Crystal record: BaPdSn2 (Pnma)

This crystal was derived from BaPdSn2 (Cmcm; itself a constructed crystal) by relaxing it anew from a structure of space group Pnma.

The geometry is from r2SCAN (VASP, 520 eV cutoff) under symmetry constraints. Values from PBEsol (GPAW) and the machine-learned potential PET-MAD-S 1.6 follow a separate relaxation.

Computing times, on virtual CPUs of a shared Intel Xeon server
Method | k-points | One run
r2SCAN (VASP) | 4×5×5 | not given
r2SCAN (GPAW) | 4×5×5 | 42 min on 8 CPUs
PBEsol (GPAW) | 4×5×5 | 3.9 min on 8 CPUs
MS-PBEl (VASP) | 4×5×5 | not given
PET-MAD-S 1.6 | n/a | under 1 s on 1 CPU
One run is the wall time to compute the 16-atom cell from scratch, at fixed geometry with those k-points, plus any analysis of its bands, orbitals and charges, which differs between methods.

The density of states is a broadened average over interpolated bands, and can be 20% or more from the value at the Fermi level itself.

The crystal is orthorhombic, Pnma (No. 62), with a = 8.904 Å, b = 7.498 Å, c = 6.497 Å. Its sites are Pd 4c (0.092, 1/4, 0.631); Sn 8d (0.176, 0.557, 0.397); Ba 4c (0.464, 1/4, 0.388).

Property | Method and value
Formation energy (eV/atom) | r2SCAN gives −0.633, PBEsol gives −0.644, PET-MAD-S 1.6 gives −0.640
Volume per atom (Å³) | r2SCAN gives 27.11, PBEsol gives 26.00, PET-MAD-S 1.6 gives 27.03
Density of states within 0.4 eV of E_F (states/eV per atom) | r2SCAN gives 0.39, PBEsol gives 0.44

It has no band gap in r2SCAN, and the states at the Fermi level are mainly Sn p and Pd d.

At 0 K, PET-MAD-S 1.6 finds it unstable against strain. In r2SCAN another structure, of space group Cmcm, lies 118 meV/atom lower.